Crystal record: NaMgNiF6 (P-31c)

The starting structure is that of LiCdCoF6 (P-31c), with Co replaced by Ni, Li replaced by Na, and Cd replaced by Mg.

VASP relaxed the atoms and the lattice in PBE+U, with PBE PAW potentials (F, Na_pv, Mg, Ni_pv), a 520 eV cutoff, Gaussian smearing of 0.05 eV, U = 6.2 eV on Ni d and 5×5×3 k-points along the computed cell's own vectors. r2SCAN was run once at that geometry, with no U, from the same starting spins. The spins are collinear and spin–orbit coupling is left out, so no moment has an orbital part. An atom's moment is the part within a sphere round it, so the atoms' moments needn't add up to the cell's. In a test, such moments on V to Ni lay typically 0.2 to 0.4 μB from measured ordered moments. In a test, a search of spin orders like the one below ended with antiparallel spins for three in four known antiferromagnets, and with parallel ones for seven in eight ferromagnets.

Computing times, on virtual CPUs of a shared Intel Xeon server
Method | k-points | Work | Runs | Total CPU time
PBE+U (VASP) | 5×5×3 | 1 cell of 18 atoms, relaxed | 8 | 73 min
r2SCAN (VASP) | 5×5×3 | 1 cell of 18 atoms, fixed geometry | 1 | 40 min
A total includes any relaxation, mostly from another method's geometry, and further runs for band edges, spin states, other properties or references, whose cells and meshes can differ.

The PBE+U formation energy is against the pure elements, each relaxed by the same method but with no U on Ni. It includes the fitted corrections of Wang et al. (2021) that the Materials Project uses: −0.462 eV for each F and −2.541 eV for each Ni. In a test on known compounds, such values lay typically 0.05 eV per atom from measured enthalpies, and over 0.18 in one case of ten. It doesn't show whether the crystal is stable against other compounds.

The crystal is trigonal (P-31c). Its 18-atom cell in JSON:
{"lattice_angstrom": [[5.243, 0.0, 0.0], [-2.6215, 4.5406, 0.0], [0.0, 0.0, 8.8385]], "species": ["F", "F", "F", "F", "F", "F", "F", "F", "F", "F", "F", "F", "Na", "Na", "Mg", "Mg", "Ni", "Ni"], "fractional": [[0.952, 0.6496, 0.3743], [0.6976, 0.048, 0.3743], [0.048, 0.3504, 0.6257], [0.6496, 0.952, 0.8743], [0.3024, 0.3504, 0.8743], [0.6496, 0.6976, 0.6257], [0.3504, 0.048, 0.1257], [0.952, 0.3024, 0.1257], [0.048, 0.6976, 0.8743], [0.3024, 0.952, 0.6257], [0.3504, 0.3024, 0.3743], [0.6976, 0.6496, 0.1257], [0.3333, 0.6667, 0.25], [0.6667, 0.3333, 0.75], [0.0, 0.0, 0.0], [0.0, 0.0, 0.5], [0.6667, 0.3333, 0.25], [0.3333, 0.6667, 0.75]]}

Spin moments in μB, in the same order of atoms:
PBE+U: 0.10 0.10 −0.10 −0.10 −0.10 −0.10 0.10 0.10 −0.10 −0.10 0.10 0.10 0.00 0.00 0.00 0.00 2.33 −2.33
r2SCAN: 0.11 0.11 −0.11 −0.11 −0.11 −0.11 0.11 0.11 −0.11 −0.11 0.11 0.11 0.00 0.00 0.00 0.00 2.21 −2.21

Net spin moment of the 18-atom cell: PBE+U gives 0.00 μB, r2SCAN gives 0.00 μB
Formation energy: PBE+U gives −2.784 eV/atom
Volume: PBE+U gives 11.69 Å³ per atom

In PBE+U the state given has antiparallel spins that cancel, and a gap at the computed k-points. Its spins started with sizes of 3 μB on Ni. The crystal was first relaxed from a start with parallel spins, and one other pattern of signs was then tried at that geometry. That lay 2 meV per atom of Ni below the first state, so it was relaxed in its turn and is the one given. The first had parallel spins, with a net moment of 6.00 μB for this cell. So small a difference leaves the true order open. The relaxation kept the symmetry of the atoms and their starting spins. Any distortions of under 0.02 Å were then averaged out.